Relaxed structures: InGa2Sb3

In InGa2Sb3 at 1.5 GPa, every Ga atom was replaced by B or Au. Each began in the structure of InGa2Sb3, and the atoms and the lattice relaxed at 1.5 GPa within its symmetry.

InGa2Sb3 (P3m1), at 1.5 GPa, relaxed in PBE (GPAW):
{"group": "P3m1", "cell": {"a": 4.439, "c": 10.903}, "sites": [["Ga", "1b", "1/3", "2/3", 0.6614], ["Ga", "1c", "2/3", "1/3", 0.3394], ["In", "1a", 0, 0, 0.998], ["Sb", "1a", 0, 0, 0.739], ["Sb", "1b", "1/3", "2/3", 0.4167], ["Sb", "1c", "2/3", "1/3", 0.0956]]}

InB2Sb3 (P3m1), at 1.5 GPa, relaxed in r2SCAN (VASP):
{"group": "P3m1", "cell": {"a": 3.569, "c": 12.433}, "sites": [["B", "1b", "1/3", "2/3", 0.6206], ["B", "1c", "2/3", "1/3", 0.3728], ["In", "1a", 0, 0, 0.9333], ["Sb", "1a", 0, 0, 0.6896], ["Sb", "1b", "1/3", "2/3", 0.44], ["Sb", "1c", "2/3", "1/3", 0.1936]]}

InB2Sb3 (P3m1), at 1.5 GPa, relaxed in PBEsol (VASP):
{"group": "P3m1", "cell": {"a": 3.566, "c": 11.882}, "sites": [["B", "1b", "1/3", "2/3", 0.6248], ["B", "1c", "2/3", "1/3", 0.3669], ["In", "1a", 0, 0, 0.9496], ["Sb", "1a", 0, 0, 0.6952], ["Sb", "1b", "1/3", "2/3", 0.4354], ["Sb", "1c", "2/3", "1/3", 0.1781]]}

InB2Sb3 (P3m1), at 1.5 GPa, relaxed in PBE (GPAW):
{"group": "P3m1", "cell": {"a": 3.594, "c": 12.164}, "sites": [["B", "1b", "1/3", "2/3", 0.6227], ["B", "1c", "2/3", "1/3", 0.3699], ["In", "1a", 0, 0, 0.944], ["Sb", "1a", 0, 0, 0.6912], ["Sb", "1b", "1/3", "2/3", 0.4368], ["Sb", "1c", "2/3", "1/3", 0.1852]]}

InAu2Sb3 (P3m1), at 1.5 GPa, relaxed in PBE (GPAW):
{"group": "P3m1", "cell": {"a": 4.514, "c": 10.515}, "sites": [["Au", "1b", "1/3", "2/3", 0.6726], ["Au", "1c", "2/3", "1/3", 0.3494], ["In", "1a", 0, 0, 0.9938], ["Sb", "1a", 0, 0, 0.7237], ["Sb", "1b", "1/3", "2/3", 0.4154], ["Sb", "1c", "2/3", "1/3", 0.0951]]}
